Computed properties of Pb2NH (R-3m)

This crystal was derived from Sr2NH (R-3m) by replacing Sr by Pb.

PBEsol: plane-wave DFT (Quantum ESPRESSO), gave the structure
PET-OMAD-S: machine-learned potential, relaxed for itself
LDA: plane-wave DFT (VASP), relaxed for itself

Computing times, on virtual CPUs of a shared server
Method | k-points | One run
PBEsol (Quantum ESPRESSO) | 11×11×11 | 2.9 min on 1 CPU
LDA (VASP) | 11×11×11 | not given
PET-OMAD-S | n/a | under 1 s on 1 CPU
One run is the wall time to compute the 4-atom cell from scratch, at fixed geometry with those k-points, plus any analysis of its bands, orbitals and charges, which differs between methods.

A machine-learned potential finds that this structure, once disturbed, distorts and gains at least 97 meV per atom. The density of states is a broadened average over interpolated bands, and can be 20% or more from the value at the Fermi level itself. The Fermi velocity is from interpolated bands, which at times puts it 10 to 20% too low.

The crystal is trigonal (R-3m). Its primitive cell in JSON:
{"lattice_angstrom": [[-3.6062, 0.0, 0.0], [1.8031, -3.1231, 0.0], [1.8031, 1.041, 5.9665]], "species": ["H", "N", "Pb", "Pb"], "fractional": [[0.0, 0.0, 0.0], [0.0, 0.5, 0.5], [0.5082, 0.7541, 0.2622], [0.4918, 0.2459, 0.7378]]}

Property | PBEsol | PET-OMAD-S | LDA
Formation energy (eV/atom) | 0.469 | 0.490 | 0.372
Volume per atom (Å³) | 16.80 | 17.19 | 16.34
Bulk modulus (GPa) | 58 | 53 | n/a
Density of states at E_F (states/eV per atom) | 0.24 | n/a | 0.24
Shear modulus (GPa) | 28 | 45 | n/a
Debye temperature from elasticity (K) | 211 | 264 | n/a
Highest phonon at Γ (cm⁻¹) | 424 | 358 | n/a
Mean Fermi velocity (10⁵ m/s) | 8.1 | n/a | 8.5

It has no band gap in PBEsol, and the states at the Fermi level are mainly Pb p and N p. Local-orbital vdW-DF2 in the program SIESTA disagrees on the volume per atom, giving 20.55 Å³.

At 0 K, PBEsol finds it unstable, with imaginary vibration at the zone centre (down to 227i cm⁻¹). In PBEsol it is unstable against its elements.